HfCoNiSi2 (C2/m)

The starting structure is that of HfNi2Si2 (I4/mmm), with 1/2 of the Ni replaced by Co in one ordered arrangement.

Method
We optimised the atoms and lattice with plane-wave r2SCAN in our DFT code, keeping the symmetry. For comparison we relaxed it with PBEsol (our DFT code) and the machine-learned potential MACE-MPA-0.

Computing times, on virtual CPUs of a shared Intel Xeon (Granite Rapids) server
Method | k-points | One run
r2SCAN (our DFT code) | 9×9×4 | 1.7 min on 4 CPUs
r2SCAN (VASP) | 9×9×4 | not given
PBEsol (our DFT code) | 9×9×4 | 42 s on 4 CPUs
r2SCAN+rVV10 (our DFT code) | 9×9×4 | 4.6 min on 1 CPU
MACE-MPA-0 | n/a | under 1 s on 1 CPU
One run is the wall time to compute the 10-atom cell from scratch, at fixed geometry with those k-points, plus any analysis of its bands, orbitals and charges, which differs between methods.

The properties listed below are for a state with no moment on Co or Ni. The density of states is a broadened average over interpolated bands, and can be 20% or more from the value at the Fermi level itself.

Properties
Property | r2SCAN | PBEsol | MACE-MPA-0
Formation energy (eV/atom) | −0.720 | −0.817 | −0.767
Volume per atom (Å³) | 13.20 | 13.10 | 13.56
Bulk modulus (GPa) | n/a | n/a | 171
Density of states at E_F (states/eV per atom) | 0.62 | 0.67 | n/a

It has no band gap in r2SCAN, and the states at the Fermi level are mainly Co d and Ni d.

Stability
At 0 K, MACE-MPA-0 finds no imaginary vibration in a supercell of 80 atoms.

Structure
{"space_group": "C2/m (No. 12)", "abc_angstrom": [10.326, 3.699, 7.398], "angles": [90, 110.91, 90], "sites": [["Si", "4i", 0.3794, 0, 0.4411], ["Si", "4i", 0.6185, 0, 0.061], ["Co", "4i", 0.2489, 0, 0.6245], ["Ni", "4i", 0.252, 0, 0.1261], ["Hf", "4i", 0.0048, 0, 0.2542]]}